Relaxed structures: Fe3Co3S8

Biaxial strain was applied to Fe3Co3S8 in the (0001) plane. Positive strain is tensile. Indices refer to the conventional cell of the ordered crystal (R-3m). On the cubic axes of the simpler crystal in which Fe and Co aren't told apart, (0001) is of the type {111}. The atoms and the rest of the lattice relaxed, so that the only stress is the imposed one.

Fe3Co3S8 (R-3m), -1.5% biaxial strain in the (0001) plane, spin-polarized, relaxed in PBE (VASP):
{"group": "R-3m", "cell": {"a": 6.414, "c": 16.878}, "sites": [["Co", "3b", 0, 0, 0.5], ["Co", "6c", 0, 0, 0.1287], ["Fe", "9e", 0, 0.5, 0], ["S", "6c", 0, 0, 0.2536], ["S", "18h", 0.0185, 0.5093, 0.2509]]}

Fe3Co3S8 (R-3m), +1.5% biaxial strain in the (0001) plane, spin-polarized, relaxed in PBE (VASP):
{"group": "R-3m", "cell": {"a": 6.61, "c": 16.424}, "sites": [["Co", "3b", 0, 0, 0.5], ["Co", "6c", 0, 0, 0.1247], ["Fe", "9e", 0, 0.5, 0], ["S", "6c", 0, 0, 0.2538], ["S", "18h", 0.0188, 0.5094, 0.251]]}

Fe3Co3S8 (R-3m), +3% biaxial strain in the (0001) plane, spin-polarized, relaxed in PBE (VASP) (doubtful):
{"group": "R-3m", "cell": {"a": 6.707, "c": 16.213}, "sites": [["Co", "3b", 0, 0, 0.5], ["Co", "6c", 0, 0, 0.1227], ["Fe", "9e", 0, 0.5, 0], ["S", "6c", 0, 0, 0.2539], ["S", "18h", 0.0191, 0.5096, 0.2511]]}

Fe3Co3S8 (R-3m), +3% biaxial strain in the (0001) plane, other dimensions held, spin-polarized, relaxed in PBE (VASP) (doubtful):
{"group": "R-3m", "cell": {"a": 6.707, "c": 16.646}, "sites": [["Co", "3b", 0, 0, 0.5], ["Co", "6c", 0, 0, 0.1248], ["Fe", "9e", 0, 0.5, 0], ["S", "6c", 0, 0, 0.2539], ["S", "18h", 0.0203, 0.5101, 0.251]]}
